Relaxed structures: LiTiPtGa

In LiTiPtGa, every Ga atom was replaced by Al, In or Tl. Each began in the structure of LiTiPtGa, and the atoms and the lattice relaxed within its symmetry.

LiTiPtGa (F-43m), relaxed in MS-B86bl (VASP):
{"group": "F-43m", "cell": {"a": 6.107}, "sites": [["Ga", "4d", 0.25, 0.25, 0.75], ["Li", "4a", 0, 0, 0], ["Pt", "4b", 0, 0, 0.5], ["Ti", "4c", 0.25, 0.25, 0.25]]}

LiTiPtAl (F-43m), relaxed in MS-B86bl (VASP):
{"group": "F-43m", "cell": {"a": 6.118}, "sites": [["Al", "4d", 0.25, 0.25, 0.75], ["Li", "4a", 0, 0, 0], ["Pt", "4b", 0, 0, 0.5], ["Ti", "4c", 0.25, 0.25, 0.25]]}

LiTiPtIn (F-43m), relaxed in MS-B86bl (VASP):
{"group": "F-43m", "cell": {"a": 6.331}, "sites": [["In", "4d", 0.25, 0.25, 0.75], ["Li", "4a", 0, 0, 0], ["Pt", "4b", 0, 0, 0.5], ["Ti", "4c", 0.25, 0.25, 0.25]]}

LiTiPtTl (F-43m), relaxed in MS-B86bl (VASP):
{"group": "F-43m", "cell": {"a": 6.382}, "sites": [["Li", "4a", 0, 0, 0], ["Pt", "4b", 0, 0, 0.5], ["Ti", "4c", 0.25, 0.25, 0.25], ["Tl", "4d", 0.25, 0.25, 0.75]]}

LiTiPtAl (F-43m), held on the lattice of LiTiPtGa, relaxed in r2SCAN (VASP):
{"group": "F-43m", "cell": {"a": 6.097}, "sites": [["Al", "4d", 0.25, 0.25, 0.75], ["Li", "4a", 0, 0, 0], ["Pt", "4b", 0, 0, 0.5], ["Ti", "4c", 0.25, 0.25, 0.25]]}

LiTiPtAl (F-43m), held on the lattice of LiTiPtGa, relaxed in PBEsol (Quantum ESPRESSO):
{"group": "F-43m", "cell": {"a": 6.062}, "sites": [["Al", "4d", 0.25, 0.25, 0.75], ["Li", "4a", 0, 0, 0], ["Pt", "4b", 0, 0, 0.5], ["Ti", "4c", 0.25, 0.25, 0.25]]}

LiTiPtAl (F-43m), held on the lattice of LiTiPtGa, relaxed in LDA (GPAW):
{"group": "F-43m", "cell": {"a": 6.016}, "sites": [["Al", "4d", 0.25, 0.25, 0.75], ["Li", "4a", 0, 0, 0], ["Pt", "4b", 0, 0, 0.5], ["Ti", "4c", 0.25, 0.25, 0.25]]}

LiTiPtAl (F-43m), held on the lattice of LiTiPtGa, relaxed in MS-B86bl (VASP):
{"group": "F-43m", "cell": {"a": 6.107}, "sites": [["Al", "4d", 0.25, 0.25, 0.75], ["Li", "4a", 0, 0, 0], ["Pt", "4b", 0, 0, 0.5], ["Ti", "4c", 0.25, 0.25, 0.25]]}
